Crystal record: SnHfSi2O8 (Cmm2)

This crystal was modelled from SnGeSi2O8 (Cmm2; itself made from SiO2 by substitution) by replacing Ge by Hf.

r2SCAN: meta-GGA DFT (our DFT code), gave the structure
HSE06: hybrid DFT (our DFT code), relaxed for itself

Computing times, on virtual CPUs of a shared AMD EPYC server
Method | k-points | One run
r2SCAN (our DFT code) | 6×6×5 | 56 s on 1 CPU
mBJ (VASP) | 6×6×5 | not given
mTASK (VASP) | 6×6×5 | not given
RS-DDH (VASP) | 4×4×3 | not given
HSE06 (our DFT code) | 4×4×3 | 72 s on 1 CPU
One run is the wall time to compute the 12-atom cell from scratch, at fixed geometry with those k-points, plus any analysis of its bands, orbitals and charges, which differs between methods. One run of RS-DDH (VASP) leaves out the run for its permittivity. Semilocal runs correct the energies, forces and stresses of HSE06 (our DFT code) for a coarse k-mesh, and a single run's time leaves them out.

For the thermal conductivity, force constants were fitted to randomly displaced supercells, with k-meshes of their own, for the phonons' Boltzmann equation with three-phonon, four-phonon and isotope scattering. The crystal is perfect, ordered and at its 0 K volume, and conduction and scattering by electrons are left out. With r2SCAN or PBEsol, half of about 90 measured crystals came within a fifth and nine in ten within a factor of 2, not counting the softest and most anharmonic, for which no value is given. Heat that tunnels between modes is added, by Wigner's formula. A random alloy can conduct several times less than an ordered one, and tens of times less if its masses differ widely. A learned potential lacks long-range dipole forces, and is typically 10 to 25% from DFT. The HSE06 k-mesh is coarse, which can put its gap about 0.05 eV off.

Property | Method and value
Band gap (eV) | r2SCAN gives 3.48, HSE06 gives 4.68
Formation energy (eV/atom) | r2SCAN gives −2.700, HSE06 gives −2.550
Volume per atom (Å³) | r2SCAN gives 9.95, HSE06 gives 9.91
Mean lattice thermal conductivity at 300 K (W/(m K)) | r2SCAN gives 9.05

In r2SCAN the gap is direct; the valence edge is mainly O p; the conduction edge is mainly Sn s and O s.

At 0 K, r2SCAN finds no imaginary vibration at the zone centre.

The crystal is orthorhombic (Cmm2). Its primitive cell in fractional coordinates:
a, b, c = 4.481, 4.481, 5.944 Å; α, β, γ = 90°, 90°, 90.59°
O 0.3194 0.6806 0.968
O 0.1816 0.1816 0.2829
O 0.6806 0.3194 0.968
O 0.8184 0.8184 0.2829
O 0.2963 0.7037 0.526
O 0.204 0.204 0.7237
O 0.7037 0.2963 0.526
O 0.796 0.796 0.7237
Si 0.5 0.5 0.7372
Si 0 0 0.5116
Hf 0 0 0.9901
Sn 0.5 0.5 0.2598